Orthorhombic In2BiSe from first principles

This crystal was built from In2SbSe (P4/mmm) by replacing Sb by Bi, then rearranging the Se and Bi atoms into a pattern of space group Imma.

We optimised the atoms and lattice with plane-wave PBEsol, keeping the symmetry. We then ran the hybrid HSE06 on the result. For comparison we relaxed it with the machine-learned potential PET-OMat-S.

Computing times, on virtual CPUs of a shared AMD EPYC server
Method | k-points | One run
PBEsol | 6×5×5 | 2.2 min on 2 CPUs
r2SCAN | 6×5×5 | 95 s on 4 CPUs
HSE06 | 6×5×5 | 3.1 min on 16 CPUs
PET-OMat-S | n/a | under 1 s on 1 CPU
One run is the wall time to compute the 16-atom cell from scratch, at fixed geometry with those k-points, plus any analysis of its bands, orbitals and charges, which differs between methods.

A machine-learned potential finds that this structure, once disturbed, distorts and gains at least 11 meV per atom. HSE06 tends to make a metal's bands too wide and its moments too large, so a GGA is often nearer to measurement. The density of states is a broadened average over interpolated bands, and can be 20% or more from the value at the Fermi level itself.

The crystal is orthorhombic (Imma). Its primitive cell in POSCAR format:
In2BiSe
1.0
4.2022 4.3539 5.994
-4.1782 4.1627 -5.8979
-4.3142 4.3302 6.1124
Se Bi In
4 4 8
Direct
0.5 0.25 0.75
0.5 0.75 0.25
0 0.25 0.25
0 0.75 0.25
0 0.75 0.75
0 0.25 0.75
0.5 0.75 0.75
0.5 0.25 0.25
0 0 0.0105
0 0.5 0.4895
0.5065 0.0033 0.4967
0.4935 0.4967 0.0033
0.4935 0.9967 0.0033
0.5065 0.5033 0.4967
0 0 0.4858
0 0.5 0.0142

At 0 K, PBEsol finds it unstable, with imaginary vibration at the zone centre (down to 29i cm⁻¹). In PBEsol another ordering, of space group Cmmm, lies 19 meV/atom lower.

Property | Method and value
Formation energy (eV/atom) | PBEsol gives −0.170, PET-OMat-S gives −0.167
Volume per atom (Å³) | PBEsol gives 27.21, PET-OMat-S gives 28.95
Bulk modulus (GPa) | PBEsol gives 53, PET-OMat-S gives 45
Density of states within 0.4 eV of E_F (states/eV per atom) | PBEsol gives 0.44, HSE06 gives 0.36
Shear modulus (GPa) | PBEsol gives 17, PET-OMat-S gives 15

It has no band gap in PBEsol. It has none in HSE06 either.